Relaxed structures: MoSi

Films of MoSi with (001) faces were cut to different thicknesses. Each has the bulk's composition, and bare surfaces. The in-plane lattice was held at the bulk's, and all atoms relaxed.

MoSi (P213), relaxed in PBE (Quantum ESPRESSO):
{"group": "P2_13", "cell": {"a": 4.875}, "sites": [["Mo", "4a", 0.1371, 0.1371, 0.1371], ["Si", "4a", 0.152, 0.348, 0.652]]}

The (001) surface of MoSi (P213), 4.9 Å film, relaxed in PBE (Quantum ESPRESSO):
8
Lattice="4.8748 0 0 0 4.8748 0 0 0 16.541" pbc="T T F"
Si 0.687 0.63 6.783
Si 4.188 3.053 6.792
Mo 3.151 0.606 7.33
Mo 1.724 3.051 7.32
Mo 0.713 1.832 9.211
Mo 4.161 4.261 9.221
Si 1.751 4.259 9.749
Si 3.124 1.808 9.758

The (001) surface of MoSi (P213), 7.3 Å film, relaxed in PBE (Quantum ESPRESSO):
12
Lattice="4.8748 0 0 0 4.8748 0 0 0 18.9803" pbc="T T F"
Si 4.135 2.86 6.657
Mo 3.229 0.446 6.785
Si 0.84 0.895 7.422
Mo 1.716 3.237 7.614
Mo 4.238 4.325 8.87
Si 3.16 1.833 9.048
Si 1.715 4.27 9.932
Mo 0.636 1.887 10.111
Mo 3.159 0.8 11.367
Si 4.035 3.333 11.558
Mo 1.646 2.884 12.195
Si 0.74 0.423 12.324

The (001) surface of MoSi (P213), 9.8 Å film, relaxed in PBE (Quantum ESPRESSO):
16
Lattice="4.8748 0 0 0 4.8748 0 0 0 21.4197" pbc="T T F"
Mo 3.194 0.371 6.74
Si 4.106 2.809 6.691
Si 0.817 0.87 7.436
Mo 1.687 3.235 7.642
Mo 4.241 4.301 8.882
Si 3.134 1.767 9.032
Mo 0.644 1.731 10.046
Si 1.675 4.109 10.017
Mo 3.082 0.706 11.374
Si 4.113 3.203 11.403
Si 0.697 0.67 12.388
Mo 1.803 3.011 12.537
Mo 4.125 4.077 13.778
Si 3.255 1.568 13.984
Mo 0.757 2.067 14.679
Si 1.668 4.503 14.729
